Crystal record: Ta4IrMg3 (Pmmm)

This crystal was built from Hf4IrZn3 (Pmmm) by replacing Hf by Ta, then replacing Zn by Mg.

r2SCAN: meta-GGA DFT, gave the structure
HSE06: hybrid DFT, relaxed for itself
PBEsol: plane-wave DFT, relaxed for itself
SevenNet-0: machine-learned potential, relaxed for itself

Computing times, on virtual CPUs of a shared AMD EPYC server
Method | k-points | One run
r2SCAN | 9×9×5 | 64 s on 1 CPU
PBEsol | 9×9×5 | 53 s on 1 CPU
r2SCAN+rVV10 | 9×9×5 | 56 s on 1 CPU
HSE06 | 7×7×4 | 2.3 min on 4 CPUs
SevenNet-0 | n/a | under 1 s on 1 CPU
One run is the wall time to compute the 8-atom cell from scratch, at fixed geometry with those k-points, plus any analysis of its bands, orbitals and charges, which differs between methods.

The cell's proportions changed by 45% as it relaxed. HSE06 tends to make a metal's bands too wide and its moments too large, so a GGA is often nearer to measurement. The density of states is a broadened average over interpolated bands, and can be 20% or more from the value at the Fermi level itself.

The crystal is orthorhombic (Pmmm). Its primitive cell in extended XYZ format, in Å:
8
Lattice="4.7655 0 0 0 4.4082 0 0 0 6.6618" pbc="T T T"
Mg 2.383 2.204 3.331
Mg 2.383 0 1.568
Mg 2.383 0 5.094
Ta 0 0 0
Ta 0 0 3.331
Ta 0 2.204 1.585
Ta 0 2.204 5.077
Ir 2.383 2.204 0

At 0 K, PBEsol finds no imaginary vibration at the zone centre, though SevenNet-0 finds it unstable, with imaginary vibration at the zone centre (down to 64i cm⁻¹). In r2SCAN it is unstable against its elements.

Property | Method and value
Formation energy (eV/atom) | r2SCAN gives 0.108, HSE06 gives 0.107, PBEsol gives 0.136, SevenNet-0 gives 0.101
Volume per atom (Å³) | r2SCAN gives 17.49, HSE06 gives 17.47, PBEsol gives 17.19, SevenNet-0 gives 17.90
Bulk modulus (GPa) | PBEsol gives 143, SevenNet-0 gives 133
Density of states at E_F (states/eV per atom) | r2SCAN gives 0.72, HSE06 gives 0.58, PBEsol gives 0.75
Shear modulus (GPa) | PBEsol gives 54, SevenNet-0 gives 28
Debye temperature from elasticity (K) | PBEsol gives 275, SevenNet-0 gives 203
Highest phonon at Γ (cm⁻¹) | PBEsol gives 343, SevenNet-0 gives 272

It has no band gap in r2SCAN, and the states at the Fermi level are mainly Ta d. It has none in HSE06 either.